Relaxed structures: WMoGe4

One point defect at a time was put into WMoGe4: Ge vacancy (next to 5 Ge, 3 Mo and 2 W); Mo vacancy; W vacancy. The perfect cell has 36 atoms. Its lattice was held, and the atoms relaxed.

A neutral Ge vacancy (next to 5 Ge, 3 Mo and 2 W) in WMoGe4 (Cmmm), 36-atom cell, relaxed in r2SCAN:
{"group": "Imm2", "cell": {"a": 9.397, "b": 14.089, "c": 8.184}, "sites": [["Ge", "2a", 0, 0, 0.8791], ["Ge", "2b", 0, 0.5, 0.0837], ["Ge", "2b", 0, 0.5, 0.4122], ["Ge", "4c", 0.2323, 0, 0.4193], ["Ge", "4c", 0.2491, 0, 0.0876], ["Ge", "4d", 0, 0.1564, 0.4189], ["Ge", "4d", 0, 0.1655, 0.0864], ["Ge", "4d", 0, 0.3333, 0.9136], ["Ge", "4d", 0, 0.3334, 0.5861], ["Ge", "8e", 0.2465, 0.1639, 0.5888], ["Ge", "8e", 0.2496, 0.3325, 0.4136], ["Mo", "2a", 0, 0, 0.2376], ["Mo", "2b", 0, 0.5, 0.7506], ["Mo", "4d", 0, 0.1717, 0.7538], ["Mo", "4d", 0, 0.3313, 0.2507], ["W", "4c", 0.241, 0.5, 0.2534], ["W", "8e", 0.2493, 0.3328, 0.75]]}

A neutral Ge vacancy (next to 5 Ge, 3 Mo and 2 W) in WMoGe4 (Cmmm), 36-atom cell, relaxed in PBEsol:
{"group": "Imm2", "cell": {"a": 9.338, "b": 14.005, "c": 8.189}, "sites": [["Ge", "2a", 0, 0, 0.5876], ["Ge", "2a", 0, 0, 0.9169], ["Ge", "2b", 0, 0.5, 0.1197], ["Ge", "4c", 0.2322, 0.5, 0.5801], ["Ge", "4c", 0.2491, 0.5, 0.9127], ["Ge", "4d", 0, 0.1667, 0.0863], ["Ge", "4d", 0, 0.1668, 0.4144], ["Ge", "4d", 0, 0.3346, 0.9139], ["Ge", "4d", 0, 0.3439, 0.5802], ["Ge", "8e", 0.2471, 0.3356, 0.4113], ["Ge", "8e", 0.2497, 0.1674, 0.5863], ["Mo", "2a", 0, 0, 0.2495], ["Mo", "2b", 0, 0.5, 0.7621], ["Mo", "4d", 0, 0.1685, 0.7494], ["Mo", "4d", 0, 0.3286, 0.2465], ["W", "4c", 0.2415, 0, 0.747], ["W", "8e", 0.2494, 0.1671, 0.25]]}

A neutral Mo vacancy in WMoGe4 (Cmmm), 36-atom cell, relaxed in r2SCAN:
{"group": "Immm", "cell": {"a": 8.184, "b": 9.397, "c": 14.089}, "sites": [["Ge", "4e", 0.1598, 0, 0], ["Ge", "4f", 0.1636, 0.5, 0], ["Ge", "8m", 0.1582, 0.5, 0.3372], ["Ge", "8m", 0.164, 0, 0.333], ["Ge", "8n", 0.158, 0.2537, 0.5], ["Ge", "16o", 0.1624, 0.2518, 0.1669], ["Mo", "2c", 0, 0, 0.5], ["Mo", "4i", 0, 0, 0.1692], ["Mo", "4j", 0, 0.5, 0.1657], ["W", "4g", 0, 0.249, 0], ["W", "8l", 0, 0.2513, 0.3341]]}

A neutral Mo vacancy in WMoGe4 (Cmmm), 36-atom cell, relaxed in PBEsol:
{"group": "Immm", "cell": {"a": 8.189, "b": 9.338, "c": 14.005}, "sites": [["Ge", "4e", 0.1641, 0.5, 0.5], ["Ge", "4f", 0.16, 0, 0.5], ["Ge", "8m", 0.1585, 0.5, 0.1625], ["Ge", "8m", 0.1645, 0, 0.167], ["Ge", "8n", 0.1583, 0.2544, 0], ["Ge", "16o", 0.1626, 0.2517, 0.3331], ["Mo", "2a", 0, 0, 0], ["Mo", "4i", 0, 0, 0.3308], ["Mo", "4j", 0, 0.5, 0.3341], ["W", "4h", 0, 0.2492, 0.5], ["W", "8l", 0, 0.2509, 0.1662]]}

A neutral W vacancy in WMoGe4 (Cmmm), 36-atom cell, relaxed in r2SCAN:
{"group": "Immm", "cell": {"a": 8.184, "b": 9.397, "c": 14.089}, "sites": [["Ge", "4e", 0.1602, 0.5, 0.5], ["Ge", "4f", 0.1633, 0, 0.5], ["Ge", "8m", 0.1578, 0, 0.1633], ["Ge", "8m", 0.1636, 0.5, 0.1671], ["Ge", "8n", 0.1582, 0.2463, 0], ["Ge", "16o", 0.1629, 0.2487, 0.3332], ["Mo", "4h", 0, 0.2519, 0.5], ["Mo", "8l", 0, 0.2484, 0.1661], ["W", "2d", 0, 0.5, 0], ["W", "4i", 0, 0, 0.3348], ["W", "4j", 0, 0.5, 0.3311]]}

A neutral W vacancy in WMoGe4 (Cmmm), 36-atom cell, relaxed in PBEsol:
{"group": "Immm", "cell": {"a": 8.189, "b": 9.338, "c": 14.005}, "sites": [["Ge", "4e", 0.1604, 0.5, 0.5], ["Ge", "4f", 0.1637, 0, 0.5], ["Ge", "8m", 0.1579, 0, 0.1627], ["Ge", "8m", 0.1639, 0.5, 0.1671], ["Ge", "8n", 0.1585, 0.2455, 0], ["Ge", "16o", 0.1632, 0.2488, 0.3332], ["Mo", "4h", 0, 0.2516, 0.5], ["Mo", "8l", 0, 0.2488, 0.1663], ["W", "2d", 0, 0.5, 0], ["W", "4i", 0, 0, 0.3346], ["W", "4j", 0, 0.5, 0.3311]]}

A neutral W vacancy in WMoGe4 (Cmmm), 36-atom cell, relaxed in r2SCAN+SOC:
{"group": "Immm", "cell": {"a": 8.186, "b": 9.395, "c": 14.089}, "sites": [["Ge", "4e", 0.1603, 0.5, 0.5], ["Ge", "4f", 0.1634, 0, 0.5], ["Ge", "8m", 0.1579, 0, 0.1632], ["Ge", "8m", 0.1636, 0.5, 0.1671], ["Ge", "8n", 0.1582, 0.2463, 0], ["Ge", "16o", 0.1629, 0.2487, 0.3332], ["Mo", "4h", 0, 0.2518, 0.5], ["Mo", "8l", 0, 0.2484, 0.1661], ["W", "2d", 0, 0.5, 0], ["W", "4i", 0, 0, 0.3349], ["W", "4j", 0, 0.5, 0.3311]]}
